Tetragonal La2Y2Sb3Bi from first principles

This crystal was modelled from La4Sb3Bi (I4/mmm) by replacing 50% of the La by Y in an ordered pattern.

VASP relaxed the cell in r2SCAN, with PBE PAW potentials (Y_sv, Sb, La, Bi_d), a 450 eV cutoff, Gaussian smearing of 0.1 eV. A copy was also relaxed with PBEsol (VASP) and the machine-learned potential MACE-MPA-0.

Computing times, on virtual CPUs of a shared Intel Xeon server
Method | k-points | One run
r2SCAN (VASP) | 8×8×8 | 2.6 min on 12 CPUs
PBEsol (VASP) | 8×8×8 | 2.4 min on 4 CPUs
MGGAC (VASP) | 8×8×8 | 3.3 min on 6 CPUs
HSE06 (VASP) | 6×6×6 | 28 min on 16 CPUs
MACE-MPA-0 | n/a | under 1 s on 1 CPU
One run is the wall time to compute the 8-atom cell from scratch, at fixed geometry with those k-points, plus any analysis of its bands, orbitals and charges, which differs between methods. HSE06 (VASP) takes its exact exchange from every second k-point along each axis.

The density of states is a broadened average over interpolated bands, and can be 20% or more from the value at the Fermi level itself. The k-mesh alone can make changes of about 3% in the density of states, so its trend here is hardly resolved. A review of the runs doubts the density of states, as the average over energy may be far from the value at the Fermi level itself, and can even change the other way.

The crystal is tetragonal (I4/mmm). Its primitive cell in extended XYZ format, in Å:
8
Lattice="-3.2139 3.2139 6.4119 3.2139 -3.2139 6.4119 3.2139 3.2139 -6.4119" pbc="T T T"
Sb 0 0 6.412
Sb 0 3.214 3.206
Sb 3.214 0 3.206
La 0 3.214 0
La 3.214 0 0
Y 0 0 3.239
Y 0 0 9.585
Bi 0 0 0

Property | Method and value
Formation energy (eV/atom) | r2SCAN gives −1.377, PBEsol gives −1.138, MACE-MPA-0 gives −1.137
Volume per atom (Å³) | r2SCAN gives 33.11, PBEsol gives 31.61, MACE-MPA-0 gives 33.13
Bulk modulus (GPa) | MACE-MPA-0 gives 52
Density of states within 0.4 eV of E_F (states/eV per atom) | r2SCAN gives 0.12, PBEsol gives 0.19

It has no band gap in r2SCAN, and the states at the Fermi level are mainly Sb p, Y d and La d. It has none in HSE06 either. r2SCAN in the program GPAW has no result, as it didn't converge within the allowed steps.

At 0 K, MACE-MPA-0 finds no imaginary vibration in a supercell of 64 atoms. Its r2SCAN energy of mixing from La4Sb3Bi and Y4Sb3Bi in the I4/mmm structure is +37 meV/atom.